Relaxed structures: V2Mo3

Films of V2Mo3 with (10-11) faces were cut to different thicknesses. Each has the bulk's composition, and bare surfaces. Indices refer to the conventional cell of the ordered crystal (R-3m). On the cubic axes of the simpler crystal in which V and Mo aren't told apart, (10-11) is of the type {411}. The in-plane lattice was held at the bulk's, and all atoms relaxed.

The (10-11) surface of V2Mo3 (R-3m), 3.6 Å film, relaxed in r2SCAN (VASP):
5
Lattice="5.1379 0.0042 0 -1.842 3.9373 0 0 0 15.8667" pbc="T T F"
V 1.79 3.237 6.756
Mo 0.907 0.424 7.279
Mo 3.294 1.541 7.933
Mo 0.543 2.653 8.587
V 2.956 3.782 9.11

The (10-11) surface of V2Mo3 (R-3m), 3.6 Å film, relaxed in PBEsol (GPAW):
5
Lattice="5.0942 -0.0009 0 -1.8302 3.912 0 0 0 15.8667" pbc="T T F"
V 1.786 3.22 6.745
Mo 0.882 0.413 7.285
Mo 3.264 1.527 7.933
Mo 0.552 2.643 8.581
V 2.913 3.747 9.122

The (10-11) surface of V2Mo3 (R-3m), 7.2 Å film, relaxed in r2SCAN (VASP):
10
Lattice="5.1379 0.0042 0 -1.842 3.9373 0 0 0 19.4667" pbc="T T F"
V 1.941 3.308 6.685
Mo 0.897 0.42 7.283
Mo 3.273 1.531 7.922
Mo 0.505 2.636 8.608
V 2.84 3.728 9.367
V 1.904 0.891 10.1
Mo -0.899 1.979 10.859
Mo 1.47 3.087 11.545
Mo 0.551 0.258 12.183
V 2.803 1.311 12.782

The (10-11) surface of V2Mo3 (R-3m), 7.2 Å film, relaxed in PBEsol (GPAW):
10
Lattice="5.0942 -0.0009 0 -1.8302 3.912 0 0 0 19.4667" pbc="T T F"
V 1.94 3.292 6.699
Mo 0.903 0.423 7.289
Mo 3.257 1.524 7.932
Mo 0.503 2.619 8.619
V 2.811 3.699 9.375
V 1.888 0.883 10.092
Mo -0.898 1.964 10.848
Mo 1.442 3.059 11.534
Mo 0.532 0.249 12.178
V 2.759 1.291 12.767

The (10-11) surface of V2Mo3 (R-3m), 10.8 Å film, relaxed in r2SCAN (VASP):
15
Lattice="5.1379 0.0042 0 -1.842 3.9373 0 0 0 23.0667" pbc="T T F"
V 1.999 3.335 6.66
Mo 0.866 0.405 7.275
Mo 3.29 1.539 7.909
Mo 0.517 2.641 8.602
V 2.842 3.729 9.372
V 1.92 0.898 10.097
Mo -0.896 1.981 10.819
Mo 1.45 3.078 11.533
Mo 0.5 0.234 12.247
V 2.822 1.32 12.97
V 0.058 2.427 13.695
Mo 2.383 3.514 14.465
Mo 1.452 0.679 15.158
Mo 3.876 1.814 15.791
V 0.901 2.821 16.407

The (10-11) surface of V2Mo3 (R-3m), 10.8 Å film, relaxed in PBEsol (GPAW):
15
Lattice="5.0942 -0.0009 0 -1.8302 3.912 0 0 0 23.0667" pbc="T T F"
V 1.983 3.312 6.688
Mo 0.872 0.408 7.296
Mo 3.27 1.53 7.933
Mo 0.516 2.625 8.625
V 2.817 3.702 9.388
V 1.902 0.89 10.104
Mo -0.887 1.969 10.823
Mo 1.435 3.055 11.533
Mo 0.493 0.23 12.243
V 2.797 1.309 12.963
V 0.052 2.409 13.679
Mo 2.354 3.485 14.442
Mo 1.43 0.669 15.134
Mo 3.828 1.791 15.77
V 0.886 2.799 16.379
